Relaxed structures: SnGe7

In SnGe7, every Sn atom was replaced by Si or Pb. Each began in the structure of SnGe7, and the atoms and the lattice relaxed within its symmetry.

PbGe7 (Pmm2), relaxed in PBE (GPAW):
{"group": "Pmm2", "cell": {"a": 4.166, "b": 8.402, "c": 5.958}, "sites": [["Ge", "1a", 0, 0, 0.9983], ["Ge", "1c", 0.5, 0, 0.239], ["Ge", "1d", 0.5, 0.5, 0.2891], ["Ge", "2g", 0, 0.2322, 0.7388], ["Ge", "2h", 0.5, 0.2396, 0.4992], ["Pb", "1b", 0, 0.5, 0.9976]]}
